Relaxed structures: In2GaAlO6

One point defect at a time was put into In2GaAlO6: In vacancy (site 1 of 2); Al-on-In antisite (site 1 of 2); H interstitial. The perfect cell has 40 atoms. Its lattice was held, and the atoms relaxed.

A neutral In vacancy (site 1 of 2) in In2GaAlO6 (R3), 40-atom cell, spin-polarized, relaxed in PBEsol (VASP):
{"group": "R3", "cell": {"a": 10.354, "c": 14.05}, "sites": [["Al", "3a", 0, 0, 0.1581], ["Al", "9b", 0.1684, 0.3381, 0.4876], ["Ga", "3a", 0, 0, 0.8557], ["Ga", "9b", 0.1696, 0.3405, 0.1842], ["In", "3a", 0, 0, 0.6412], ["In", "9b", 0.1671, 0.3369, 0.6977], ["In", "9b", 0.1766, 0.3566, 0.9734], ["O", "9b", 0.0071, 0.6505, 0.245], ["O", "9b", 0.0185, 0.1918, 0.5761], ["O", "9b", 0.02, 0.1591, 0.2344], ["O", "9b", 0.024, 0.8552, 0.0832], ["O", "9b", 0.0245, 0.3564, 0.0865], ["O", "9b", 0.1338, 0.6726, 0.0924], ["O", "9b", 0.1587, 0.144, 0.7567], ["O", "9b", 0.1687, 0.4844, 0.5762]]}

A neutral Al-on-In antisite (site 1 of 2) in In2GaAlO6 (R3), 40-atom cell, relaxed in PBEsol (VASP):
{"group": "R3", "cell": {"a": 10.354, "c": 14.05}, "sites": [["Al", "3a", 0, 0, 0.1559], ["Al", "3a", 0, 0, 0.3579], ["Al", "9b", 0.0067, 0.5028, 0.1503], ["Ga", "3a", 0, 0, 0.851], ["Ga", "9b", 0.0016, 0.4987, 0.8517], ["In", "3a", 0, 0, 0.6379], ["In", "9b", 0.1665, 0.3338, 0.6971], ["In", "9b", 0.1672, 0.8289, 0.9732], ["O", "9b", 0.012, 0.6518, 0.239], ["O", "9b", 0.0129, 0.147, 0.2491], ["O", "9b", 0.0146, 0.1927, 0.5774], ["O", "9b", 0.0234, 0.3477, 0.0907], ["O", "9b", 0.0243, 0.8501, 0.0904], ["O", "9b", 0.1647, 0.1437, 0.7539], ["O", "9b", 0.1675, 0.1654, 0.4166], ["O", "9b", 0.1741, 0.4848, 0.5764]]}

A neutral H interstitial in In2GaAlO6 (R3), 40-atom cell, relaxed in PBEsol (VASP):
41
Lattice="0 5.978 4.6835 -5.1771 -2.989 4.6835 5.1771 -2.989 4.6835" pbc="T T T"
Ga 0.059 0.095 1.972
O 1.558 0.155 3.366
O -0.917 1.189 3.377
O -0.623 -1.758 3.647
In -0.004 2.967 4.118
In -2.697 -1.466 4.187
In 2.592 -1.517 4.153
H -0.524 -2.339 4.456
In 0.039 0.047 5.07
O -1.73 -2.791 5.901
O 3.442 -2.799 5.934
O 1.067 -1.608 5.882
O -4.078 -1.519 5.905
O -1.884 -0.161 5.888
O 3.257 -0.162 5.909
O 0.912 1.757 5.857
O -1.484 2.863 5.887
O 0.642 4.377 5.985
Ga -2.567 1.471 6.742
Ga 0.012 -3.015 6.79
Ga 2.629 1.485 6.758
Al 2.589 -1.51 7.145
Al 0.043 2.905 7.077
Al -2.554 -1.496 7.167
O -0.984 1.616 8.032
O -0.608 -4.453 8.106
O 1.562 -2.784 8.076
O -0.932 -1.72 8.081
O -3.209 0.037 8.072
O 1.978 0.027 8.07
O 4.181 1.664 8.075
O 1.664 2.735 8.068
O -3.512 2.75 8.096
In 0.027 -0.004 8.868
In -0.036 -2.94 9.73
In -2.607 1.46 9.727
In 2.606 1.469 9.721
O 0.863 -1.261 10.601
O -1.49 -0.101 10.592
O 0.699 1.355 10.608
Al 0.021 -0.007 11.844
